Relaxed structures: NiWO4

Biaxial strain was applied to NiWO4 in the (100) plane. Positive strain is tensile. The atoms and the rest of the lattice relaxed, so that the only stress is the imposed one.

NiWO4 (P2/c), -3% biaxial strain in the (100) plane, spin-polarized, not the ground state, relaxed in HSE06 (our DFT code):
{"group": "P2/c", "cell": {"a": 4.758, "b": 5.502, "c": 4.755, "beta": 90.39}, "sites": [["Ni", "2e", 0, 0.1633, 0.75], ["O", "4g", 0.2433, 0.1182, 0.4045], ["O", "4g", 0.2855, 0.3931, 0.9291], ["W", "2f", 0.5, 0.3128, 0.25]]}

NiWO4 (P2/c), -3% biaxial strain in the (100) plane, spin-polarized, not the ground state, relaxed in r2SCAN (our DFT code):
{"group": "P2/c", "cell": {"a": 4.731, "b": 5.491, "c": 4.756, "beta": 90.57}, "sites": [["Ni", "2e", 0, 0.1612, 0.75], ["O", "4g", 0.2411, 0.1163, 0.4073], ["O", "4g", 0.2822, 0.3925, 0.9276], ["W", "2f", 0.5, 0.3121, 0.25]]}

NiWO4 (P2/c), -3% biaxial strain in the (100) plane, spin-polarized, not the ground state, relaxed in vdW-DF2 (VASP):
{"group": "P2/c", "cell": {"a": 4.827, "b": 5.648, "c": 4.904, "beta": 90.22}, "sites": [["Ni", "2e", 0, 0.1615, 0.75], ["O", "4g", 0.2412, 0.117, 0.4064], ["O", "4g", 0.2827, 0.3913, 0.9286], ["W", "2f", 0.5, 0.3141, 0.25]]}

NiWO4 (P2/c), -1.5% biaxial strain in the (100) plane, spin-polarized, not the ground state, relaxed in HSE06 (our DFT code):
{"group": "P2/c", "cell": {"a": 4.686, "b": 5.587, "c": 4.829, "beta": 90.17}, "sites": [["Ni", "2e", 0, 0.161, 0.75], ["O", "4g", 0.2431, 0.1212, 0.4031], ["O", "4g", 0.2839, 0.3925, 0.931], ["W", "2f", 0.5, 0.3167, 0.25]]}

NiWO4 (P2/c), -1.5% biaxial strain in the (100) plane, spin-polarized, not the ground state, relaxed in PBEsol (our DFT code):
{"group": "P2/c", "cell": {"a": 4.607, "b": 5.539, "c": 4.82, "beta": 90.33}, "sites": [["Ni", "2e", 0, 0.1551, 0.75], ["O", "4g", 0.2381, 0.1178, 0.4084], ["O", "4g", 0.2777, 0.3906, 0.9263], ["W", "2f", 0.5, 0.3184, 0.25]]}

NiWO4 (P2/c), -1.5% biaxial strain in the (100) plane, spin-polarized, not the ground state, relaxed in r2SCAN (our DFT code):
{"group": "P2/c", "cell": {"a": 4.656, "b": 5.576, "c": 4.829, "beta": 90.35}, "sites": [["Ni", "2e", 0, 0.1587, 0.75], ["O", "4g", 0.2411, 0.1191, 0.4059], ["O", "4g", 0.2805, 0.3918, 0.9293], ["W", "2f", 0.5, 0.3162, 0.25]]}

NiWO4 (P2/c), -1.5% biaxial strain in the (100) plane, spin-polarized, not the ground state, relaxed in vdW-DF2 (VASP):
{"group": "P2/c", "cell": {"a": 4.752, "b": 5.736, "c": 4.98, "beta": 90.05}, "sites": [["Ni", "2e", 0, 0.1591, 0.75], ["O", "4g", 0.2412, 0.1199, 0.4052], ["O", "4g", 0.2811, 0.3908, 0.9304], ["W", "2f", 0.5, 0.3178, 0.25]]}

NiWO4 (P2/c), +1.5% biaxial strain in the (100) plane, spin-polarized, not the ground state, relaxed in HSE06 (our DFT code):
{"group": "P2/c", "cell": {"a": 4.55, "b": 5.757, "c": 4.976, "beta": 90.18}, "sites": [["Ni", "2e", 0, 0.1573, 0.75], ["O", "4g", 0.2426, 0.1275, 0.099], ["O", "4g", 0.2816, 0.3913, 0.5656], ["W", "2f", 0.5, 0.3235, 0.25]]}

NiWO4 (P2/c), +1.5% biaxial strain in the (100) plane, spin-polarized, not the ground state, relaxed in PBEsol (our DFT code):
{"group": "P2/c", "cell": {"a": 4.458, "b": 5.708, "c": 4.966, "beta": 90.04}, "sites": [["Ni", "2e", 0, 0.1506, 0.75], ["O", "4g", 0.238, 0.1232, 0.0937], ["O", "4g", 0.2751, 0.3895, 0.5705], ["W", "2f", 0.5, 0.3254, 0.25]]}

NiWO4 (P2/c), +1.5% biaxial strain in the (100) plane, spin-polarized, not the ground state, relaxed in r2SCAN (our DFT code):
{"group": "P2/c", "cell": {"a": 4.514, "b": 5.746, "c": 4.976, "beta": 90.0}, "sites": [["Ni", "2e", 0, 0.1546, 0.75], ["O", "4g", 0.2409, 0.1248, 0.0962], ["O", "4g", 0.2781, 0.3905, 0.5674], ["W", "2f", 0.5, 0.3231, 0.25]]}

NiWO4 (P2/c), +1.5% biaxial strain in the (100) plane, spin-polarized, not the ground state, relaxed in vdW-DF2 (VASP):
{"group": "P2/c", "cell": {"a": 4.613, "b": 5.91, "c": 5.132, "beta": 90.21}, "sites": [["Ni", "2e", 0, 0.1554, 0.75], ["O", "4g", 0.2411, 0.1256, 0.0967], ["O", "4g", 0.2788, 0.39, 0.5662], ["W", "2f", 0.5, 0.324, 0.25]]}

NiWO4 (P2/c), +3% biaxial strain in the (100) plane, spin-polarized, not the ground state, relaxed in HSE06 (our DFT code):
{"group": "P2/c", "cell": {"a": 4.488, "b": 5.842, "c": 5.049, "beta": 90.33}, "sites": [["Ni", "2e", 0, 0.1562, 0.75], ["O", "4g", 0.2423, 0.1305, 0.0999], ["O", "4g", 0.2808, 0.3907, 0.5639], ["W", "2f", 0.5, 0.3263, 0.25]]}

NiWO4 (P2/c), +3% biaxial strain in the (100) plane, spin-polarized, not the ground state, relaxed in PBEsol (our DFT code):
{"group": "P2/c", "cell": {"a": 4.39, "b": 5.792, "c": 5.04, "beta": 90.19}, "sites": [["Ni", "2e", 0, 0.1489, 0.75], ["O", "4g", 0.2379, 0.1259, 0.0946], ["O", "4g", 0.2743, 0.389, 0.5689], ["W", "2f", 0.5, 0.3282, 0.25]]}

NiWO4 (P2/c), +3% biaxial strain in the (100) plane, spin-polarized, not the ground state, relaxed in r2SCAN (our DFT code):
{"group": "P2/c", "cell": {"a": 4.45, "b": 5.831, "c": 5.05, "beta": 90.14}, "sites": [["Ni", "2e", 0, 0.1532, 0.75], ["O", "4g", 0.2407, 0.1277, 0.0971], ["O", "4g", 0.2773, 0.3899, 0.5658], ["W", "2f", 0.5, 0.3258, 0.25]]}

NiWO4 (P2/c), +3% biaxial strain in the (100) plane, spin-polarized, not the ground state, relaxed in vdW-DF2 (VASP):
{"group": "P2/c", "cell": {"a": 4.551, "b": 5.998, "c": 5.208, "beta": 90.31}, "sites": [["Ni", "2e", 0, 0.1542, 0.75], ["O", "4g", 0.241, 0.1285, 0.0975], ["O", "4g", 0.2781, 0.3897, 0.5645], ["W", "2f", 0.5, 0.3264, 0.25]]}

NiWO4 (P2/c), +3% biaxial strain in the (100) plane, spin-polarized, not the ground state, relaxed in HISS (our DFT code):
{"group": "P2/c", "cell": {"a": 4.472, "b": 5.815, "c": 5.034, "beta": 90.35}, "sites": [["Ni", "2e", 0, 0.157, 0.75], ["O", "4g", 0.2428, 0.1311, 0.1007], ["O", "4g", 0.2812, 0.3909, 0.5639], ["W", "2f", 0.5, 0.3265, 0.25]]}

NiWO4 (P2/c), +3% biaxial strain in the (100) plane, other dimensions held, spin-polarized, not the ground state, relaxed in HSE06 (our DFT code):
{"group": "P2/c", "cell": {"a": 4.615, "b": 5.842, "c": 5.049, "beta": 90.0}, "sites": [["Ni", "2e", 0, 0.1584, 0.25], ["O", "4g", 0.2439, 0.1315, 0.898], ["O", "4g", 0.2855, 0.3904, 0.436], ["W", "2f", 0.5, 0.3243, 0.75]]}

NiWO4 (P2/c), +3% biaxial strain in the (100) plane, other dimensions held, spin-polarized, not the ground state, relaxed in PBEsol (our DFT code):
{"group": "P2/c", "cell": {"a": 4.531, "b": 5.792, "c": 5.04, "beta": 90.14}, "sites": [["Ni", "2e", 0, 0.1502, 0.75], ["O", "4g", 0.2389, 0.127, 0.4029], ["O", "4g", 0.2802, 0.3887, 0.9313], ["W", "2f", 0.5, 0.3255, 0.25]]}

NiWO4 (P2/c), +3% biaxial strain in the (100) plane, other dimensions held, spin-polarized, not the ground state, relaxed in r2SCAN (our DFT code):
{"group": "P2/c", "cell": {"a": 4.583, "b": 5.831, "c": 5.05, "beta": 90.16}, "sites": [["Ni", "2e", 0, 0.1549, 0.75], ["O", "4g", 0.2419, 0.1285, 0.4005], ["O", "4g", 0.2824, 0.3896, 0.9344], ["W", "2f", 0.5, 0.3234, 0.25]]}

NiWO4 (P2/c), +3% biaxial strain in the (100) plane, other dimensions held, spin-polarized, not the ground state, relaxed in vdW-DF2 (VASP):
{"group": "P2/c", "cell": {"a": 4.68, "b": 5.998, "c": 5.208, "beta": 90.09}, "sites": [["Ni", "2e", 0, 0.1561, 0.75], ["O", "4g", 0.2422, 0.1292, 0.0996], ["O", "4g", 0.283, 0.3894, 0.5641], ["W", "2f", 0.5, 0.3242, 0.25]]}
